Relaxed structures: K2TeBr4I2

In K2TeBr4I2, every K atom was replaced by Na, Rb or Cs. Each began in the structure of K2TeBr4I2, and the atoms and the lattice relaxed within its symmetry.

Na2TeBr4I2 (C2/m), relaxed in PBEsol:
{"group": "C2/m", "cell": {"a": 12.989, "b": 7.602, "c": 7.242, "beta": 123.56}, "sites": [["Br", "8j", 0.0664, 0.2496, 0.8153], ["I", "4i", 0.2443, 0.5, 0.612], ["Na", "4i", 0.2495, 0, 0.8239], ["Te", "2a", 0, 0, 0]]}

Cs2TeBr4I2 (started in C2/m), relaxed in PBEsol (doubtful: it relaxed to a cell whose proportions differ from the given one's by over 8%):
{"group": "I4/mmm", "cell": {"a": 7.953, "c": 10.957}, "sites": [["Br", "8h", 0.2412, 0.2412, 0], ["Cs", "4d", 0, 0.5, 0.25], ["I", "4e", 0, 0, 0.2669], ["Te", "2a", 0, 0, 0]]}

Rb2TeBr4I2 (C2/m), held on the lattice of K2TeBr4I2, relaxed in r2SCAN:
{"group": "C2/m", "cell": {"a": 13.565, "b": 7.709, "c": 7.944, "beta": 124.46}, "sites": [["Br", "8j", 0.0302, 0.2482, 0.7894], ["I", "4i", 0.2408, 0.5, 0.6846], ["Rb", "4i", 0.2491, 0.5, 0.2235], ["Te", "2a", 0, 0, 0]]}

Rb2TeBr4I2 (C2/m), held on the lattice of K2TeBr4I2, relaxed in PBEsol:
{"group": "C2/m", "cell": {"a": 13.292, "b": 7.591, "c": 7.845, "beta": 124.72}, "sites": [["Br", "8j", 0.0306, 0.2508, 0.7878], ["I", "4i", 0.2365, 0.5, 0.6806], ["Rb", "4i", 0.2495, 0.5, 0.2263], ["Te", "2a", 0, 0, 0]]}
